Relaxed structures: Ti3Mo2Si2C7

In Ti3Mo2Si2C7, every Mo atom was replaced by Cr or W. Each began in the structure of Ti3Mo2Si2C7, and the atoms and the lattice relaxed within its symmetry.

Ti3Cr2Si2C7 (R3m), spin-polarized, relaxed in PBEsol:
{"group": "R3m", "cell": {"a": 3.169, "c": 55.285}, "sites": [["C", "3a", 0, 0, 0.0001], ["C", "3a", 0, 0, 0.1413], ["C", "3a", 0, 0, 0.2886], ["C", "3a", 0, 0, 0.4295], ["C", "3a", 0, 0, 0.5704], ["C", "3a", 0, 0, 0.7181], ["C", "3a", 0, 0, 0.8516], ["Cr", "3a", 0, 0, 0.1762], ["Cr", "3a", 0, 0, 0.465], ["Si", "3a", 0, 0, 0.3228], ["Si", "3a", 0, 0, 0.7523], ["Ti", "3a", 0, 0, 0.0373], ["Ti", "3a", 0, 0, 0.6072], ["Ti", "3a", 0, 0, 0.8897]]}

Ti3W2Si2C7 (R3m), relaxed in PBEsol:
{"group": "R3m", "cell": {"a": 3.194, "c": 57.388}, "sites": [["C", "3a", 0, 0, 0.1423], ["C", "3a", 0, 0, 0.2896], ["C", "3a", 0, 0, 0.4252], ["C", "3a", 0, 0, 0.5736], ["C", "3a", 0, 0, 0.7152], ["C", "3a", 0, 0, 0.8574], ["C", "3a", 0, 0, 0.9994], ["Si", "3a", 0, 0, 0.3225], ["Si", "3a", 0, 0, 0.7479], ["Ti", "3a", 0, 0, 0.0352], ["Ti", "3a", 0, 0, 0.609], ["Ti", "3a", 0, 0, 0.8939], ["W", "3a", 0, 0, 0.1775], ["W", "3a", 0, 0, 0.4615]]}

Ti3Cr2Si2C7 (R3m), held on the lattice of Ti3Mo2Si2C7, spin-polarized, relaxed in r2SCAN:
{"group": "R3m", "cell": {"a": 3.216, "c": 57.298}, "sites": [["C", "3a", 0, 0, 0.0003], ["C", "3a", 0, 0, 0.1466], ["C", "3a", 0, 0, 0.2826], ["C", "3a", 0, 0, 0.4288], ["C", "3a", 0, 0, 0.572], ["C", "3a", 0, 0, 0.7111], ["C", "3a", 0, 0, 0.8585], ["Cr", "3a", 0, 0, 0.5362], ["Cr", "3a", 0, 0, 0.824], ["Si", "3a", 0, 0, 0.2488], ["Si", "3a", 0, 0, 0.6772], ["Ti", "3a", 0, 0, 0.109], ["Ti", "3a", 0, 0, 0.392], ["Ti", "3a", 0, 0, 0.963]]}

Ti3Cr2Si2C7 (R3m), held on the lattice of Ti3Mo2Si2C7, spin-polarized, relaxed in PBEsol:
{"group": "R3m", "cell": {"a": 3.197, "c": 57.128}, "sites": [["C", "3a", 0, 0, 0], ["C", "3a", 0, 0, 0.1415], ["C", "3a", 0, 0, 0.2888], ["C", "3a", 0, 0, 0.429], ["C", "3a", 0, 0, 0.5708], ["C", "3a", 0, 0, 0.718], ["C", "3a", 0, 0, 0.8521], ["Cr", "3a", 0, 0, 0.1761], ["Cr", "3a", 0, 0, 0.4644], ["Si", "3a", 0, 0, 0.3228], ["Si", "3a", 0, 0, 0.7519], ["Ti", "3a", 0, 0, 0.0371], ["Ti", "3a", 0, 0, 0.6074], ["Ti", "3a", 0, 0, 0.8901]]}
